Relaxed structures: BaSrFe2O6

In BaSrFe2O6, every O atom was replaced by C, N or S. Each began in the structure of BaSrFe2O6, and the atoms and the lattice relaxed within its symmetry.

BaSrFe2O6 (Fm-3m), spin-polarized, relaxed in PBEsol (our DFT code):
{"group": "Fm-3m", "cell": {"a": 7.677}, "sites": [["Ba", "4b", 0, 0, 0.5], ["Fe", "8c", 0.25, 0.25, 0.25], ["O", "24d", 0, 0.25, 0.25], ["Sr", "4a", 0, 0, 0]]}

BaSrFe2O6 (Fm-3m), spin-polarized, relaxed in HSE12s (our DFT code):
{"group": "Fm-3m", "cell": {"a": 7.779}, "sites": [["Ba", "4b", 0, 0, 0.5], ["Fe", "8c", 0.25, 0.25, 0.25], ["O", "24d", 0, 0.25, 0.25], ["Sr", "4a", 0, 0, 0]]}

BaSrFe2C6 (Fm-3m), spin-polarized, unstable to distortion according to a learned potential, relaxed in r2SCAN (VASP) (doubtful):
{"group": "Fm-3m", "cell": {"a": 7.958}, "sites": [["Ba", "4b", 0, 0, 0.5], ["C", "24d", 0, 0.25, 0.25], ["Fe", "8c", 0.25, 0.25, 0.25], ["Sr", "4a", 0, 0, 0]]}

BaSrFe2C6 (Fm-3m), spin-polarized, unstable to distortion according to a learned potential, relaxed in HSE06 (our DFT code) (doubtful):
{"group": "Fm-3m", "cell": {"a": 7.985}, "sites": [["Ba", "4b", 0, 0, 0.5], ["C", "24d", 0, 0.25, 0.25], ["Fe", "8c", 0.25, 0.25, 0.25], ["Sr", "4a", 0, 0, 0]]}

BaSrFe2N6 (Fm-3m), spin-polarized, unstable to distortion according to a learned potential, relaxed in r2SCAN (VASP) (doubtful):
{"group": "Fm-3m", "cell": {"a": 7.893}, "sites": [["Ba", "4b", 0, 0, 0.5], ["Fe", "8c", 0.25, 0.25, 0.25], ["N", "24d", 0, 0.25, 0.25], ["Sr", "4a", 0, 0, 0]]}

BaSrFe2S6 (Fm-3m), spin-polarized, unstable to distortion according to a learned potential, relaxed in r2SCAN (VASP) (doubtful):
{"group": "Fm-3m", "cell": {"a": 9.419}, "sites": [["Ba", "4b", 0, 0, 0.5], ["Fe", "8c", 0.25, 0.25, 0.25], ["S", "24d", 0, 0.25, 0.25], ["Sr", "4a", 0, 0, 0]]}

BaSrFe2S6 (Fm-3m), spin-polarized, unstable to distortion according to a learned potential, relaxed in HSE12s (our DFT code) (doubtful):
{"group": "Fm-3m", "cell": {"a": 9.522}, "sites": [["Ba", "4b", 0, 0, 0.5], ["Fe", "8c", 0.25, 0.25, 0.25], ["S", "24d", 0, 0.25, 0.25], ["Sr", "4a", 0, 0, 0]]}

BaSrFe2S6 (Fm-3m), spin-polarized, unstable to distortion according to a learned potential, relaxed in HSE06 (our DFT code) (doubtful):
{"group": "Fm-3m", "cell": {"a": 9.474}, "sites": [["Ba", "4b", 0, 0, 0.5], ["Fe", "8c", 0.25, 0.25, 0.25], ["S", "24d", 0, 0.25, 0.25], ["Sr", "4a", 0, 0, 0]]}

BaSrFe2C6 (Fm-3m), held on the lattice of BaSrFe2O6, spin-polarized, relaxed in PBEsol (our DFT code):
{"group": "Fm-3m", "cell": {"a": 7.677}, "sites": [["Ba", "4b", 0, 0, 0.5], ["C", "24d", 0, 0.25, 0.25], ["Fe", "8c", 0.25, 0.25, 0.25], ["Sr", "4a", 0, 0, 0]]}

BaSrFe2C6 (Fm-3m), held on the lattice of BaSrFe2O6, spin-polarized, relaxed in r2SCAN (VASP) (doubtful):
{"group": "Fm-3m", "cell": {"a": 7.782}, "sites": [["Ba", "4b", 0, 0, 0.5], ["C", "24d", 0, 0.25, 0.25], ["Fe", "8c", 0.25, 0.25, 0.25], ["Sr", "4a", 0, 0, 0]]}

BaSrFe2C6 (Fm-3m), held on the lattice of BaSrFe2O6, spin-polarized, relaxed in HSE06 (our DFT code) (doubtful):
{"group": "Fm-3m", "cell": {"a": 7.779}, "sites": [["Ba", "4b", 0, 0, 0.5], ["C", "24d", 0, 0.25, 0.25], ["Fe", "8c", 0.25, 0.25, 0.25], ["Sr", "4a", 0, 0, 0]]}
